Relaxed structures: NaBeAs

Biaxial strain was applied to NaBeAs in the (10-10) plane. Positive strain is tensile. The atoms and the rest of the lattice relaxed, so that the only stress is the imposed one.

NaBeAs (P63/mmc), -2% biaxial strain in the (10-10) plane, relaxed in r2SCAN (our DFT code):
{"group": "Cmcm", "cell": {"a": 3.738, "b": 6.642, "c": 8.711}, "sites": [["As", "4c", 0, 0.3352, 0.75], ["Be", "4c", 0, 0.333, 0.25], ["Na", "4a", 0, 0, 0]]}

NaBeAs (P63/mmc), -2% biaxial strain in the (10-10) plane, relaxed in PBEsol (VASP):
{"group": "Cmcm", "cell": {"a": 3.732, "b": 6.635, "c": 8.668}, "sites": [["As", "4c", 0, 0.3351, 0.75], ["Be", "4c", 0, 0.3334, 0.25], ["Na", "4a", 0, 0, 0]]}

NaBeAs (P63/mmc), -2% biaxial strain in the (10-10) plane, relaxed in LDA (our DFT code):
{"group": "Cmcm", "cell": {"a": 3.689, "b": 6.559, "c": 8.467}, "sites": [["As", "4c", 0, 0.3351, 0.75], ["Be", "4c", 0, 0.3334, 0.25], ["Na", "4a", 0, 0, 0]]}

NaBeAs (P63/mmc), -1% biaxial strain in the (10-10) plane, relaxed in r2SCAN (our DFT code):
{"group": "Cmcm", "cell": {"a": 3.776, "b": 6.623, "c": 8.8}, "sites": [["As", "4c", 0, 0.3344, 0.75], ["Be", "4c", 0, 0.3331, 0.25], ["Na", "4a", 0, 0, 0]]}

NaBeAs (P63/mmc), -1% biaxial strain in the (10-10) plane, relaxed in PBEsol (VASP):
{"group": "Cmcm", "cell": {"a": 3.77, "b": 6.615, "c": 8.756}, "sites": [["As", "4c", 0, 0.3343, 0.75], ["Be", "4c", 0, 0.3333, 0.25], ["Na", "4a", 0, 0, 0]]}

NaBeAs (P63/mmc), -1% biaxial strain in the (10-10) plane, relaxed in LDA (our DFT code):
{"group": "Cmcm", "cell": {"a": 3.726, "b": 6.539, "c": 8.553}, "sites": [["As", "4c", 0, 0.3343, 0.75], ["Be", "4c", 0, 0.3333, 0.25], ["Na", "4a", 0, 0, 0]]}

NaBeAs (P63/mmc), +1% biaxial strain in the (10-10) plane, relaxed in r2SCAN (our DFT code):
{"group": "Cmcm", "cell": {"a": 3.852, "b": 6.589, "c": 8.977}, "sites": [["As", "4c", 0, 0.3321, 0.75], ["Be", "4c", 0, 0.3338, 0.25], ["Na", "4a", 0, 0, 0]]}

NaBeAs (P63/mmc), +1% biaxial strain in the (10-10) plane, relaxed in PBEsol (VASP):
{"group": "Cmcm", "cell": {"a": 3.846, "b": 6.576, "c": 8.933}, "sites": [["As", "4c", 0, 0.3322, 0.75], ["Be", "4c", 0, 0.3336, 0.25], ["Na", "4a", 0, 0, 0]]}

NaBeAs (P63/mmc), +1% biaxial strain in the (10-10) plane, relaxed in LDA (our DFT code):
{"group": "Cmcm", "cell": {"a": 3.802, "b": 6.5, "c": 8.726}, "sites": [["As", "4c", 0, 0.3322, 0.75], ["Be", "4c", 0, 0.3336, 0.25], ["Na", "4a", 0, 0, 0]]}

NaBeAs (P63/mmc), +2% biaxial strain in the (10-10) plane, relaxed in r2SCAN (our DFT code):
{"group": "Cmcm", "cell": {"a": 3.89, "b": 6.572, "c": 9.066}, "sites": [["As", "4c", 0, 0.3308, 0.75], ["Be", "4c", 0, 0.3344, 0.25], ["Na", "4a", 0, 0, 0]]}

NaBeAs (P63/mmc), +2% biaxial strain in the (10-10) plane, relaxed in PBEsol (VASP):
{"group": "Cmcm", "cell": {"a": 3.884, "b": 6.557, "c": 9.021}, "sites": [["As", "4c", 0, 0.3309, 0.75], ["Be", "4c", 0, 0.334, 0.25], ["Na", "4a", 0, 0, 0]]}

NaBeAs (P63/mmc), +2% biaxial strain in the (10-10) plane, relaxed in LDA (our DFT code):
{"group": "Cmcm", "cell": {"a": 3.839, "b": 6.481, "c": 8.812}, "sites": [["As", "4c", 0, 0.3309, 0.75], ["Be", "4c", 0, 0.334, 0.25], ["Na", "4a", 0, 0, 0]]}

NaBeAs (P63/mmc), +2% biaxial strain in the (10-10) plane, other dimensions held, relaxed in r2SCAN (our DFT code):
{"group": "Cmcm", "cell": {"a": 3.89, "b": 6.606, "c": 9.066}, "sites": [["As", "4c", 0, 0.3313, 0.75], ["Be", "4c", 0, 0.3343, 0.25], ["Na", "4a", 0, 0, 0]]}

NaBeAs (P63/mmc), +2% biaxial strain in the (10-10) plane, other dimensions held, relaxed in PBEsol (VASP):
{"group": "Cmcm", "cell": {"a": 3.884, "b": 6.595, "c": 9.021}, "sites": [["As", "4c", 0, 0.3314, 0.75], ["Be", "4c", 0, 0.3339, 0.25], ["Na", "4a", 0, 0, 0]]}

NaBeAs (P63/mmc), +2% biaxial strain in the (10-10) plane, other dimensions held, relaxed in LDA (our DFT code):
{"group": "Cmcm", "cell": {"a": 3.839, "b": 6.519, "c": 8.812}, "sites": [["As", "4c", 0, 0.3314, 0.75], ["Be", "4c", 0, 0.3339, 0.25], ["Na", "4a", 0, 0, 0]]}
